Relaxed structures: U4B3C5

The amount of Sc in U4B3C5 was varied, by putting it in place of one U atom (site 1 of 4) in cells of 24 and 12 atoms. In each cell the atoms and the lattice relaxed.

U4B3C5 (Pmm2), relaxed in SOGGA11 (VASP):
{"group": "Pmm2", "cell": {"a": 3.139, "b": 3.627, "c": 11.722}, "sites": [["B", "1b", 0, 0.5, 0.9659], ["B", "1c", 0.5, 0, 0.5303], ["B", "1d", 0.5, 0.5, 0.035], ["C", "1a", 0, 0, 0.3391], ["C", "1a", 0, 0, 0.4652], ["C", "1b", 0, 0.5, 0.8316], ["C", "1c", 0.5, 0, 0.6631], ["C", "1d", 0.5, 0.5, 0.1692], ["U", "1a", 0, 0, 0.1418], ["U", "1b", 0, 0.5, 0.6345], ["U", "1c", 0.5, 0, 0.8594], ["U", "1d", 0.5, 0.5, 0.365]]}

U4B3C5 (Pmm2), relaxed in r2SCAN+SOC (our DFT code):
{"group": "Pmm2", "cell": {"a": 3.255, "b": 3.63, "c": 11.806}, "sites": [["B", "1b", 0, 0.5, 0.9658], ["B", "1c", 0.5, 0, 0.5309], ["B", "1d", 0.5, 0.5, 0.035], ["C", "1a", 0, 0, 0.3394], ["C", "1a", 0, 0, 0.4649], ["C", "1b", 0, 0.5, 0.832], ["C", "1c", 0.5, 0, 0.6632], ["C", "1d", 0.5, 0.5, 0.1687], ["U", "1a", 0, 0, 0.1392], ["U", "1b", 0, 0.5, 0.6342], ["U", "1c", 0.5, 0, 0.862], ["U", "1d", 0.5, 0.5, 0.3649]]}

U4B3C5 (Pmm2), relaxed in HSE06 (our DFT code):
{"group": "Pmm2", "cell": {"a": 3.219, "b": 3.577, "c": 11.682}, "sites": [["B", "1b", 0, 0.5, 0.9658], ["B", "1c", 0.5, 0, 0.5307], ["B", "1d", 0.5, 0.5, 0.0351], ["C", "1a", 0, 0, 0.3383], ["C", "1a", 0, 0, 0.4651], ["C", "1b", 0, 0.5, 0.8307], ["C", "1c", 0.5, 0, 0.6645], ["C", "1d", 0.5, 0.5, 0.17], ["U", "1a", 0, 0, 0.1381], ["U", "1b", 0, 0.5, 0.6334], ["U", "1c", 0.5, 0, 0.8628], ["U", "1d", 0.5, 0.5, 0.3654]]}

Sc substituting for U (site 1 of 4) in U4B3C5 (Pmm2), 12.5% Sc, relaxed in r2SCAN (our DFT code):
24
Lattice="-3.2431 3.6037 0 -3.2431 -3.6037 0 -3.2431 0 11.7996" pbc="T T T"
B -4.865 -1.802 0.425
B -4.865 1.802 0.425
Sc -6.486 0 1.69
U -3.243 0 1.674
C -4.865 -1.802 1.987
C -4.865 1.802 1.987
C -6.486 0 4.022
C -3.243 0 3.992
U -4.865 -1.802 4.269
U -4.865 1.802 4.269
C -6.486 0 5.497
C -3.243 0 5.472
B -8.102 0 6.259
B -4.87 0 6.259
U -6.486 -1.799 7.478
U -6.486 1.799 7.478
C -8.109 0 7.821
C -4.863 0 7.821
C -6.486 -1.794 9.819
C -6.486 1.794 9.819
U -8.112 0 10.173
U -4.861 0 10.173
B -6.486 -1.786 11.392
B -6.486 1.786 11.392

Sc substituting for U (site 1 of 4) in U4B3C5 (Pmm2), 12.5% Sc, relaxed in PBEsol (our DFT code):
24
Lattice="-3.1975 3.5807 0 -3.1975 -3.5807 0 -3.1975 0 11.723" pbc="T T T"
B -4.796 -1.79 0.426
B -4.796 1.79 0.426
Sc -6.395 0 1.668
U -3.198 0 1.661
C -4.796 -1.79 1.985
C -4.796 1.79 1.985
C -6.395 0 3.98
C -3.198 0 3.958
U -4.796 -1.79 4.25
U -4.796 1.79 4.25
C -3.198 0 5.44
C -6.395 0 5.458
B -7.993 0 6.214
B -4.797 0 6.214
U -6.395 -1.786 7.424
U -6.395 1.786 7.424
C -7.998 0 7.78
C -4.793 0 7.78
C -6.395 -1.78 9.749
C -6.395 1.78 9.749
U -7.999 0 10.104
U -4.792 0 10.104
B -6.395 -1.765 11.324
B -6.395 1.765 11.324

Sc substituting for U (site 1 of 4) in U4B3C5 (Pmm2), 12.5% Sc, relaxed in SOGGA11 (VASP):
24
Lattice="-3.173 3.5813 0 -3.173 -3.5813 0 -3.173 0 11.7445" pbc="T T T"
B -4.759 -1.791 0.419
B -4.759 1.791 0.419
Sc -6.346 0 1.722
U -3.173 0 1.695
C -4.759 -1.791 1.982
C -4.759 1.791 1.982
C -6.346 0 4.019
C -3.173 0 3.972
U -4.759 -1.791 4.249
U -4.759 1.791 4.249
C -6.346 0 5.487
C -3.173 0 5.451
B -7.933 0 6.224
B -4.759 0 6.224
U -6.346 -1.786 7.451
U -6.346 1.786 7.451
C -7.939 0 7.781
C -4.753 0 7.781
C -6.346 -1.772 9.768
C -6.346 1.772 9.768
U -7.944 0 10.083
U -4.748 0 10.083
B -6.346 -1.755 11.337
B -6.346 1.755 11.337

Sc substituting for U (site 1 of 4) in U4B3C5 (Pmm2), 12.5% Sc, relaxed in HSE06 (our DFT code):
24
Lattice="-3.2253 3.5444 0 -3.2253 -3.5444 0 -3.2253 0 11.6841" pbc="T T T"
B -4.838 -1.772 0.417
B -4.838 1.772 0.417
Sc -6.451 0 1.659
U -3.225 0 1.651
C -4.838 -1.772 1.983
C -4.838 1.772 1.983
C -3.225 0 3.94
C -6.451 0 3.98
U -4.838 -1.772 4.23
U -4.838 1.772 4.23
C -3.225 0 5.422
C -6.451 0 5.456
B -8.058 0 6.197
B -4.844 0 6.197
U -6.451 -1.77 7.401
U -6.451 1.77 7.401
C -8.065 0 7.758
C -4.836 0 7.758
C -6.451 -1.773 9.706
C -6.451 1.773 9.706
U -8.063 0 10.082
U -4.838 0 10.082
B -6.451 -1.765 11.276
B -6.451 1.765 11.276

Sc substituting for U (site 1 of 4) in U4B3C5 (Pmm2), 25% Sc, relaxed in r2SCAN (our DFT code):
12
Lattice="3.2213 0 0 0 3.5889 0 0 0 11.7766" pbc="T T T"
B 1.611 1.794 0.453
Sc 0 0 1.707
C 1.611 1.794 1.986
C 0 0 3.993
U 1.611 1.794 4.196
C 0 0 5.47
B 1.611 0 6.235
U 0 1.794 7.462
C 1.611 0 7.8
C 0 1.794 9.808
U 1.611 0 10.162
B 0 1.794 11.388

Sc substituting for U (site 1 of 4) in U4B3C5 (Pmm2), 25% Sc, relaxed in PBEsol (our DFT code):
12
Lattice="3.1736 0 0 0 3.5692 0 0 0 11.6968" pbc="T T T"
B 1.587 1.785 0.45
Sc 0 0 1.694
C 1.587 1.785 1.978
C 0 0 3.952
U 1.587 1.785 4.19
C 0 0 5.43
B 1.587 0 6.189
U 0 1.785 7.405
C 1.587 0 7.759
C 0 1.785 9.733
U 1.587 0 10.09
B 0 1.785 11.311

Sc substituting for U (site 1 of 4) in U4B3C5 (Pmm2), 25% Sc, relaxed in SOGGA11 (VASP):
12
Lattice="3.1515 0 0 0 3.5788 0 0 0 11.7427" pbc="T T T"
B 1.576 1.789 0.441
Sc 0 0 1.735
C 1.576 1.789 1.978
C 0 0 4
U 1.576 1.789 4.194
C 0 0 5.471
B 1.576 0 6.217
U 0 1.789 7.451
C 1.576 0 7.777
C 0 1.789 9.768
U 1.576 0 10.085
B 0 1.789 11.34

Sc substituting for U (site 1 of 4) in U4B3C5 (Pmm2), 25% Sc, relaxed in r2SCAN+SOC (our DFT code):
12
Lattice="3.2329 0 0 0 3.5787 0 0 0 11.7793" pbc="T T T"
B 1.616 1.789 0.454
Sc 0 0 1.704
C 1.616 1.789 1.984
C 0 0 3.996
U 1.616 1.789 4.198
C 0 0 5.474
B 1.616 0 6.238
U 0 1.789 7.464
C 1.616 0 7.803
C 0 1.789 9.809
U 1.616 0 10.162
B 0 1.789 11.389

Sc substituting for U (site 1 of 4) in U4B3C5 (Pmm2), 25% Sc, relaxed in HSE06 (our DFT code):
12
Lattice="3.2132 0 0 0 3.5303 0 0 0 11.6662" pbc="T T T"
B 1.607 1.765 0.444
Sc 0 0 1.678
C 1.607 1.765 1.988
C 0 0 3.954
U 1.607 1.765 4.145
C 0 0 5.433
B 1.607 0 6.177
U 0 1.765 7.387
C 1.607 0 7.74
C 0 1.765 9.702
U 1.607 0 10.069
B 0 1.765 11.28
